Relaxed structures: V3Rh2Pt

In V3Rh2Pt, every V atom was replaced by Nb, Mo or W. Each began in the structure of V3Rh2Pt, and the atoms and the lattice relaxed within its symmetry.

V3Rh2Pt (P4/mmm), relaxed in r2SCAN+SOC (our DFT code):
{"group": "P4/mmm", "cell": {"a": 2.704, "c": 11.157}, "sites": [["Pt", "1d", 0.5, 0.5, 0.5], ["Rh", "2h", 0.5, 0.5, 0.163], ["V", "1a", 0, 0, 0], ["V", "2g", 0, 0, 0.3266]]}

V3Rh2Pt (P4/mmm), relaxed in OFR2 (VASP):
{"group": "P4/mmm", "cell": {"a": 2.695, "c": 11.127}, "sites": [["Pt", "1d", 0.5, 0.5, 0.5], ["Rh", "2h", 0.5, 0.5, 0.1634], ["V", "1a", 0, 0, 0], ["V", "2g", 0, 0, 0.3266]]}

V3Rh2Pt (P4/mmm), relaxed in HSE06 (our DFT code):
{"group": "P4/mmm", "cell": {"a": 2.683, "c": 11.172}, "sites": [["Pt", "1d", 0.5, 0.5, 0.5], ["Rh", "2h", 0.5, 0.5, 0.1621], ["V", "1a", 0, 0, 0], ["V", "2g", 0, 0, 0.3262]]}

V3Rh2Pt (P4/mmm), relaxed in HSE12s (our DFT code):
{"group": "P4/mmm", "cell": {"a": 2.673, "c": 11.174}, "sites": [["Pt", "1d", 0.5, 0.5, 0.5], ["Rh", "2h", 0.5, 0.5, 0.1623], ["V", "1a", 0, 0, 0], ["V", "2g", 0, 0, 0.326]]}

Nb3Rh2Pt (P4/mmm), relaxed in PBEsol (our DFT code):
{"group": "P4/mmm", "cell": {"a": 2.812, "c": 11.755}, "sites": [["Nb", "1a", 0, 0, 0], ["Nb", "2g", 0, 0, 0.3267], ["Pt", "1d", 0.5, 0.5, 0.5], ["Rh", "2h", 0.5, 0.5, 0.1643]]}

Nb3Rh2Pt (P4/mmm), relaxed in r2SCAN+SOC (our DFT code):
{"group": "P4/mmm", "cell": {"a": 2.833, "c": 11.811}, "sites": [["Nb", "1a", 0, 0, 0], ["Nb", "2g", 0, 0, 0.3268], ["Pt", "1d", 0.5, 0.5, 0.5], ["Rh", "2h", 0.5, 0.5, 0.1639]]}

Nb3Rh2Pt (P4/mmm), relaxed in OFR2 (VASP):
{"group": "P4/mmm", "cell": {"a": 2.818, "c": 11.771}, "sites": [["Nb", "1a", 0, 0, 0], ["Nb", "2g", 0, 0, 0.3268], ["Pt", "1d", 0.5, 0.5, 0.5], ["Rh", "2h", 0.5, 0.5, 0.1642]]}

Nb3Rh2Pt (P4/mmm), relaxed in HSE06 (our DFT code):
{"group": "P4/mmm", "cell": {"a": 2.813, "c": 11.827}, "sites": [["Nb", "1a", 0, 0, 0], ["Nb", "2g", 0, 0, 0.3265], ["Pt", "1d", 0.5, 0.5, 0.5], ["Rh", "2h", 0.5, 0.5, 0.1642]]}

Nb3Rh2Pt (P4/mmm), relaxed in HSE12s (our DFT code):
{"group": "P4/mmm", "cell": {"a": 2.807, "c": 11.811}, "sites": [["Nb", "1a", 0, 0, 0], ["Nb", "2g", 0, 0, 0.3264], ["Pt", "1d", 0.5, 0.5, 0.5], ["Rh", "2h", 0.5, 0.5, 0.1639]]}

Mo3Rh2Pt (P4/mmm), relaxed in PBEsol (our DFT code):
{"group": "P4/mmm", "cell": {"a": 2.706, "c": 11.854}, "sites": [["Mo", "1a", 0, 0, 0], ["Mo", "2g", 0, 0, 0.3266], ["Pt", "1d", 0.5, 0.5, 0.5], ["Rh", "2h", 0.5, 0.5, 0.1646]]}

Mo3Rh2Pt (P4/mmm), relaxed in r2SCAN+SOC (our DFT code):
{"group": "P4/mmm", "cell": {"a": 2.719, "c": 11.928}, "sites": [["Mo", "1a", 0, 0, 0], ["Mo", "2g", 0, 0, 0.3266], ["Pt", "1d", 0.5, 0.5, 0.5], ["Rh", "2h", 0.5, 0.5, 0.1646]]}

Mo3Rh2Pt (P4/mmm), relaxed in OFR2 (VASP):
{"group": "P4/mmm", "cell": {"a": 2.711, "c": 11.887}, "sites": [["Mo", "1a", 0, 0, 0], ["Mo", "2g", 0, 0, 0.3266], ["Pt", "1d", 0.5, 0.5, 0.5], ["Rh", "2h", 0.5, 0.5, 0.1646]]}

Mo3Rh2Pt (P4/mmm), relaxed in HSE06 (our DFT code):
{"group": "P4/mmm", "cell": {"a": 2.703, "c": 11.88}, "sites": [["Mo", "1a", 0, 0, 0], ["Mo", "2g", 0, 0, 0.3261], ["Pt", "1d", 0.5, 0.5, 0.5], ["Rh", "2h", 0.5, 0.5, 0.1642]]}

Mo3Rh2Pt (P4/mmm), relaxed in HSE12s (our DFT code):
{"group": "P4/mmm", "cell": {"a": 2.694, "c": 11.872}, "sites": [["Mo", "1a", 0, 0, 0], ["Mo", "2g", 0, 0, 0.3259], ["Pt", "1d", 0.5, 0.5, 0.5], ["Rh", "2h", 0.5, 0.5, 0.164]]}

W3Rh2Pt (P4/mmm), relaxed in PBEsol (our DFT code):
{"group": "P4/mmm", "cell": {"a": 2.719, "c": 11.891}, "sites": [["Pt", "1d", 0.5, 0.5, 0.5], ["Rh", "2h", 0.5, 0.5, 0.1646], ["W", "1a", 0, 0, 0], ["W", "2g", 0, 0, 0.3269]]}

W3Rh2Pt (P4/mmm), relaxed in r2SCAN+SOC (our DFT code):
{"group": "P4/mmm", "cell": {"a": 2.731, "c": 11.938}, "sites": [["Pt", "1d", 0.5, 0.5, 0.5], ["Rh", "2h", 0.5, 0.5, 0.1648], ["W", "1a", 0, 0, 0], ["W", "2g", 0, 0, 0.3269]]}

W3Rh2Pt (P4/mmm), relaxed in OFR2 (VASP):
{"group": "P4/mmm", "cell": {"a": 2.722, "c": 11.921}, "sites": [["Pt", "1d", 0.5, 0.5, 0.5], ["Rh", "2h", 0.5, 0.5, 0.1646], ["W", "1a", 0, 0, 0], ["W", "2g", 0, 0, 0.3268]]}

W3Rh2Pt (P4/mmm), relaxed in HSE06 (our DFT code):
{"group": "P4/mmm", "cell": {"a": 2.719, "c": 11.92}, "sites": [["Pt", "1d", 0.5, 0.5, 0.5], ["Rh", "2h", 0.5, 0.5, 0.1642], ["W", "1a", 0, 0, 0], ["W", "2g", 0, 0, 0.3262]]}

W3Rh2Pt (P4/mmm), relaxed in HSE12s (our DFT code):
{"group": "P4/mmm", "cell": {"a": 2.711, "c": 11.903}, "sites": [["Pt", "1d", 0.5, 0.5, 0.5], ["Rh", "2h", 0.5, 0.5, 0.164], ["W", "1a", 0, 0, 0], ["W", "2g", 0, 0, 0.326]]}

Mo3Rh2Pt (P4/mmm), held on the lattice of V3Rh2Pt, relaxed in r2SCAN (our DFT code):
{"group": "P4/mmm", "cell": {"a": 2.705, "c": 11.155}, "sites": [["Mo", "1a", 0, 0, 0], ["Mo", "2g", 0, 0, 0.3266], ["Pt", "1d", 0.5, 0.5, 0.5], ["Rh", "2h", 0.5, 0.5, 0.165]]}

Mo3Rh2Pt (P4/mmm), held on the lattice of V3Rh2Pt, relaxed in PBEsol (our DFT code):
{"group": "P4/mmm", "cell": {"a": 2.69, "c": 11.102}, "sites": [["Mo", "1a", 0, 0, 0], ["Mo", "2g", 0, 0, 0.3268], ["Pt", "1d", 0.5, 0.5, 0.5], ["Rh", "2h", 0.5, 0.5, 0.1649]]}

Mo3Rh2Pt (P4/mmm), held on the lattice of V3Rh2Pt, relaxed in r2SCAN+SOC (our DFT code):
{"group": "P4/mmm", "cell": {"a": 2.704, "c": 11.157}, "sites": [["Mo", "1a", 0, 0, 0], ["Mo", "2g", 0, 0, 0.3268], ["Pt", "1d", 0.5, 0.5, 0.5], ["Rh", "2h", 0.5, 0.5, 0.165]]}

Mo3Rh2Pt (P4/mmm), held on the lattice of V3Rh2Pt, relaxed in OFR2 (VASP):
{"group": "P4/mmm", "cell": {"a": 2.694, "c": 11.13}, "sites": [["Mo", "1a", 0, 0, 0], ["Mo", "2g", 0, 0, 0.3268], ["Pt", "1d", 0.5, 0.5, 0.5], ["Rh", "2h", 0.5, 0.5, 0.1649]]}

Mo3Rh2Pt (P4/mmm), held on the lattice of V3Rh2Pt, relaxed in HSE06 (our DFT code):
{"group": "P4/mmm", "cell": {"a": 2.683, "c": 11.173}, "sites": [["Mo", "1a", 0, 0, 0], ["Mo", "2g", 0, 0, 0.3261], ["Pt", "1d", 0.5, 0.5, 0.5], ["Rh", "2h", 0.5, 0.5, 0.1647]]}

Mo3Rh2Pt (P4/mmm), held on the lattice of V3Rh2Pt, relaxed in HSE12s (our DFT code):
{"group": "P4/mmm", "cell": {"a": 2.673, "c": 11.176}, "sites": [["Mo", "1a", 0, 0, 0], ["Mo", "2g", 0, 0, 0.3259], ["Pt", "1d", 0.5, 0.5, 0.5], ["Rh", "2h", 0.5, 0.5, 0.1646]]}
